Relaxed structures: Te

A uniaxial stress strained pure Te along [1-100]. Positive strain is tensile. The atoms and the rest of the lattice relaxed, so that the only stress is the imposed one.

Te (P3121), -1.5% uniaxial strain along [1-100], relaxed in PBE+D3(BJ) (VASP):
{"group": "C2", "cell": {"a": 7.353, "b": 4.329, "c": 5.998, "beta": 90.53}, "sites": [["Te", "2a", 0, 0.7147, 0], ["Te", "4c", 0.1437, 0.1427, 0.3334]]}

Te (P3121), -3% uniaxial strain along [1-100], relaxed in PBE+D3(BJ) (VASP):
{"group": "C2", "cell": {"a": 7.241, "b": 4.352, "c": 6.022, "beta": 91.0}, "sites": [["Te", "2a", 0, 0.7152, 0], ["Te", "4c", 0.1448, 0.1424, 0.3336]]}

Te (P3121), -4.5% uniaxial strain along [1-100], relaxed in PBE+D3(BJ) (VASP):
{"group": "C2", "cell": {"a": 7.13, "b": 4.381, "c": 6.041, "beta": 91.6}, "sites": [["Te", "2a", 0, 0.7157, 0], ["Te", "4c", 0.1456, 0.1422, 0.3337]]}

Te (P3121), -4.5% uniaxial strain along [1-100], other dimensions held, relaxed in PBE+D3(BJ) (VASP):
{"group": "C2", "cell": {"a": 7.129, "b": 4.31, "c": 5.975, "beta": 90.0}, "sites": [["Te", "2a", 0, 0.7124, 0], ["Te", "4c", 0.1488, 0.1438, 0.3323]]}
